Relaxed structures: ScInGaN3

In ScInGaN3, one Ga atom in 4 was replaced by Zn, Ge or Hg. All runs used one cell of 24 atoms, in which the atoms and the lattice relaxed.

Zn substituting for Ga in ScInGaN3 (P3m1), 1 in 4, relaxed in PBE (VASP):
{"group": "P3m1", "cell": {"a": 6.856, "c": 8.389}, "sites": [["Ga", "3d", 0.5014, 0.0028, 0.6682], ["In", "1c", "2/3", "1/3", 0.3373], ["In", "3d", 0.1662, 0.3324, 0.3357], ["N", "1a", 0, 0, 0.4327], ["N", "1b", "1/3", "2/3", 0.7385], ["N", "1c", "2/3", "1/3", 0.0786], ["N", "3d", 0.0007, 0.5004, 0.4344], ["N", "3d", 0.1672, 0.3344, 0.0749], ["N", "3d", 0.3461, 0.1731, 0.7424], ["Sc", "1b", "1/3", "2/3", 0.993], ["Sc", "3d", 0.3341, 0.1671, 0.9937], ["Zn", "1a", 0, 0, 0.672]]}

Ge substituting for Ga in ScInGaN3 (P3m1), 1 in 4, relaxed in PBE (VASP):
{"group": "P3m1", "cell": {"a": 6.882, "c": 8.366}, "sites": [["Ga", "3d", 0.005, 0.5025, 0.6672], ["Ge", "1a", 0, 0, 0.6679], ["In", "1c", "2/3", "1/3", 0.3378], ["In", "3d", 0.1673, 0.3346, 0.3382], ["N", "1a", 0, 0, 0.4408], ["N", "1b", "1/3", "2/3", 0.7411], ["N", "1c", "2/3", "1/3", 0.0727], ["N", "3d", 0.1662, 0.3325, 0.0755], ["N", "3d", 0.3218, 0.1609, 0.7376], ["N", "3d", 0.5001, 0.0003, 0.4347], ["Sc", "1b", "1/3", "2/3", 0.995], ["Sc", "3d", 0.3329, 0.1664, 0.995]]}

Hg substituting for Ga in ScInGaN3 (P3m1), 1 in 4, spin-polarized, relaxed in PBE (VASP):
{"group": "P3m1", "cell": {"a": 6.929, "c": 8.426}, "sites": [["Ga", "3d", 0.5003, 0.0006, 0.6653], ["Hg", "1a", 0, 0, 0.6831], ["In", "1c", "2/3", "1/3", 0.3423], ["In", "3d", 0.1683, 0.3367, 0.333], ["N", "1a", 0, 0, 0.4133], ["N", "1b", "1/3", "2/3", 0.737], ["N", "1c", "2/3", "1/3", 0.0845], ["N", "3d", 0.0019, 0.5009, 0.4333], ["N", "3d", 0.168, 0.3361, 0.0716], ["N", "3d", 0.3728, 0.1864, 0.7484], ["Sc", "1b", "1/3", "2/3", 0.9909], ["Sc", "3d", 0.3366, 0.1683, 0.9981]]}
